Crystal record: TaW3C2N2 (Cm)

The starting structure is that of WC (P-6m2), with 1/2 of the C replaced by N and 1/4 of the W replaced by Ta in one ordered arrangement.

Method
Structure relaxed by r2SCAN in the program VASP. Relaxed separately: the machine-learned potential PET-MAD-S 1.6.

Computing times, on virtual CPUs of a shared Intel Xeon server
Method | k-points | One run
r2SCAN (VASP) | 15×15×5 | 3.7 min on 8 CPUs
SCAN (VASP) | 15×15×5 | 5.7 min on 4 CPUs
PET-MAD-S 1.6 | n/a | under 1 s on 1 CPU
One run is the wall time to compute the 8-atom cell from scratch, at fixed geometry with those k-points, plus any analysis of its bands, orbitals and charges, which differs between methods.

The formation energy's elemental references include diamond-cubic C. The density of states is a broadened average over interpolated bands, and can be 20% or more from the value at the Fermi level itself.

Properties
Method | Formation energy (eV/atom) | Volume per atom (Å³) | Bulk modulus (GPa) | Density of states at E_F (states/eV per atom)
r2SCAN | −0.549 | 10.48 | n/a | 0.21
PET-MAD-S 1.6 | −0.486 | 10.51 | 298 | n/a

It has no band gap in r2SCAN, and the states at the Fermi level are mainly W d.

Stability
At 0 K, PET-MAD-S 1.6 finds no imaginary vibration in a supercell of 32 atoms.

Structure
data_TaW3C2N2
_symmetry_space_group_name_H-M 'Cm'
_symmetry_Int_Tables_number 8
_cell_length_a 7.598
_cell_length_b 2.918
_cell_length_c 7.616
_cell_angle_alpha 90
_cell_angle_beta 96.71
_cell_angle_gamma 90
loop_
_atom_site_label
_atom_site_fract_x
_atom_site_fract_y
_atom_site_fract_z
C1 0.9577 0 0.7071
C2 0.7087 0 0.9566
N1 0.4598 0 0.2097
N2 0.2073 0 0.4592
Ta1 0.7502 0 0.2492
W1 0.0006 0 0.9978
W2 0.5001 0 0.5035
W3 0.2489 0 0.7502